Relaxed structures: In

The outermost plane of In on both faces of a (110) film of In was replaced by Al, Sn or Sb. The film has 6 atoms in its cell. They relaxed, at the in-plane lattice that an earlier step gave it.

A (110) film of In, about 15 Å thick, relaxed in PBE:
6
Lattice="3.3604 0 0 -0.1735 3.3559 0 0 0 25.1836" pbc="T T F"
In 1.593 1.678 6.664
In 0 0 9.034
In 1.593 1.678 11.364
In 0 0 13.819
In 1.593 1.678 16.149
In 0 0 18.519

A (110) film of In, about 15 Å thick, with Al for the outermost In, relaxed in PBE:
6
Lattice="3.3604 0 0 -0.1735 3.3559 0 0 0 24.8554" pbc="T T F"
Al 1.593 1.678 6.781
In 0 0 8.781
In 1.593 1.678 11.173
In 0 0 13.682
In 1.593 1.678 16.074
Al 0 0 18.075

A (110) film of In, about 15 Å thick, with Sn for the outermost In, relaxed in PBE:
6
Lattice="3.3604 0 0 -0.1735 3.3559 0 0 0 24.8554" pbc="T T F"
Sn 1.593 1.678 6.267
In 0 0 8.646
In 1.593 1.678 11.161
In 0 0 13.694
In 1.593 1.678 16.209
Sn 0 0 18.589

A (110) film of In, about 15 Å thick, with Sb for the outermost In, relaxed in PBE:
6
Lattice="3.3604 0 0 -0.1735 3.3559 0 0 0 24.8554" pbc="T T F"
Sb 1.593 1.678 6.269
In 0 0 8.643
In 1.593 1.678 11.183
In 0 0 13.672
In 1.593 1.678 16.212
Sb 0 0 18.587
